Crystal record: KP2 (Fd-3m)

This crystal was derived from KBi2 (Fd-3m) by replacing Bi by P.

How was it computed?
r2SCAN: meta-GGA DFT (VASP), gave the structure
SevenNet-0: machine-learned potential, relaxed for itself
TPSS: meta-GGA DFT (VASP), relaxed for itself
PBE+D3(BJ): plane-wave DFT (GPAW), relaxed for itself

Computing times, on virtual CPUs of a shared server
Method | k-points | One run
r2SCAN (VASP) | 7×7×7 | not given
r2SCAN (GPAW) | 7×7×7 | 72 s on 2 CPUs
PBE+D3(BJ) (GPAW) | 7×7×7 | 24 s on 2 CPUs
TPSS (VASP) | 7×7×7 | not given
SevenNet-0 | n/a | under 1 s on 1 CPU
One run is the wall time to compute the 6-atom cell from scratch, at fixed geometry with those k-points, plus any analysis of its bands, orbitals and charges, which differs between methods.

A machine-learned potential finds that this structure, once disturbed, distorts and gains at least 271 meV per atom. The density of states is a broadened average over interpolated bands, and can be 20% or more from the value at the Fermi level itself. The formation energy's elemental references include orthorhombic P.

What does the calculation predict?
Property | r2SCAN | SevenNet-0 | TPSS | PBE+D3(BJ)
Formation energy (eV/atom) | 0.120 | 0.052 | 0.109 | 0.018
Volume per atom (Å³) | 20.14 | 19.14 | 20.61 | 19.21
Bulk modulus (GPa) | n/a | 89 | n/a | n/a
Density of states at E_F (states/eV per atom) | 0.79 | n/a | 0.80 | 0.80

It has no band gap in r2SCAN, and the states at the Fermi level are mainly P p. With 9×9×9 k-points in place of 7×7×7, r2SCAN gives a formation energy of 0.088 eV/atom and a density of states at E_F of 0.44 states/eV per atom.

What is known of its stability?
At 0 K, PBE in the program VASP finds it unstable, with imaginary vibration at the zone centre (down to 322i cm⁻¹). In r2SCAN it is unstable against its elements.

Where are the atoms?
The crystal is cubic (Fd-3m). Its primitive cell in POSCAR format:
KP2
1.0
0 3.924 3.924
3.924 0 3.924
3.924 3.924 0
K P
2 4
Direct
0 0 0
0.25 0.25 0.25
0.125 0.625 0.625
0.625 0.625 0.625
0.625 0.625 0.125
0.625 0.125 0.625